Relaxed structures: NpOSe

One point defect at a time was put into NpOSe: O vacancy; Se vacancy; Np interstitial. The perfect cell has 24 atoms. In each cell the atoms and the lattice relaxed.

NpOSe (P4/nmm), spin-polarized, relaxed in PBEsol+U:
{"group": "P4/nmm", "origin": 2, "cell": {"a": 3.913, "c": 6.951}, "sites": [["Np", "2c", 0.25, 0.25, 0.1814], ["O", "2a", 0.25, 0.75, 0], ["Se", "2c", 0.25, 0.25, 0.6305]]}

NpOSe (P4/nmm), spin-polarized, relaxed in r2SCAN:
{"group": "P4/nmm", "origin": 2, "cell": {"a": 3.902, "c": 6.966}, "sites": [["Np", "2c", 0.25, 0.25, 0.1808], ["O", "2a", 0.25, 0.75, 0], ["Se", "2c", 0.25, 0.25, 0.6366]]}

A neutral O vacancy in NpOSe (P4/nmm), 24-atom cell, spin-polarized, relaxed in PBEsol:
{"group": "I-4m2", "cell": {"a": 7.622, "c": 13.81}, "sites": [["Np", "8i", 0, 0.2517, 0.4098], ["Np", "8i", 0, 0.2596, 0.904], ["O", "2b", 0, 0, 0.5], ["O", "4f", 0, 0.5, 0.501], ["O", "8g", 0.2398, 0.2398, 0], ["Se", "8i", 0, 0.2466, 0.1825], ["Se", "8i", 0, 0.2482, 0.6843]]}

A neutral O vacancy in NpOSe (P4/nmm), 24-atom cell, spin-polarized, relaxed in PBEsol+U:
{"group": "I-4m2", "cell": {"a": 7.769, "c": 13.949}, "sites": [["Np", "8i", 0, 0.2514, 0.4076], ["Np", "8i", 0, 0.263, 0.9019], ["O", "2b", 0, 0, 0.5], ["O", "4f", 0, 0.5, 0.0011], ["O", "8g", 0.247, 0.247, 0], ["Se", "8i", 0, 0.2453, 0.6854], ["Se", "8i", 0, 0.2498, 0.1812]]}

A neutral O vacancy in NpOSe (P4/nmm), 24-atom cell, spin-polarized, relaxed in r2SCAN:
{"group": "I-4m2", "cell": {"a": 7.789, "c": 14.079}, "sites": [["Np", "8i", 0, 0.2513, 0.4086], ["Np", "8i", 0, 0.2608, 0.9042], ["O", "2b", 0, 0, 0.5], ["O", "4f", 0, 0.5, 0.5017], ["O", "8g", 0.2442, 0.2442, 0], ["Se", "8i", 0, 0.2466, 0.178], ["Se", "8i", 0, 0.2488, 0.6831]]}

A neutral Se vacancy in NpOSe (P4/nmm), 24-atom cell, spin-polarized, relaxed in PBEsol:
{"group": "I4mm", "cell": {"a": 7.716, "c": 13.493}, "sites": [["Np", "2a", 0, 0, 0.0927], ["Np", "2a", 0, 0, 0.5924], ["Np", "4b", 0, 0.5, 0.0905], ["Np", "8c", 0.2444, 0.2444, 0.911], ["O", "8d", 0, 0.2441, 0.4946], ["O", "8d", 0, 0.2492, 0.0002], ["Se", "2a", 0, 0, 0.8144], ["Se", "4b", 0, 0.5, 0.315], ["Se", "8c", 0.242, 0.242, 0.1881]]}

A neutral Se vacancy in NpOSe (P4/nmm), 24-atom cell, spin-polarized, relaxed in PBEsol+U:
{"group": "I4mm", "cell": {"a": 7.829, "c": 13.688}, "sites": [["Np", "2a", 0, 0, 0.1006], ["Np", "2a", 0, 0, 0.5994], ["Np", "4b", 0, 0.5, 0.0916], ["Np", "8c", 0.2433, 0.2433, 0.9093], ["O", "8d", 0, 0.2471, 0.4917], ["O", "8d", 0, 0.2522, 0.9997], ["Se", "2a", 0, 0, 0.8186], ["Se", "4b", 0, 0.5, 0.3143], ["Se", "8c", 0.2442, 0.2442, 0.1882]]}

A neutral Se vacancy in NpOSe (P4/nmm), 24-atom cell, spin-polarized, relaxed in r2SCAN:
{"group": "I4mm", "cell": {"a": 7.847, "c": 13.854}, "sites": [["Np", "2a", 0, 0, 0.0941], ["Np", "2a", 0, 0, 0.5924], ["Np", "4b", 0, 0.5, 0.0916], ["Np", "8c", 0.2422, 0.2422, 0.9093], ["O", "8d", 0, 0.2443, 0.4938], ["O", "8d", 0, 0.248, 0.002], ["Se", "2a", 0, 0, 0.8162], ["Se", "4b", 0, 0.5, 0.3183], ["Se", "8c", 0.2425, 0.2425, 0.1857]]}
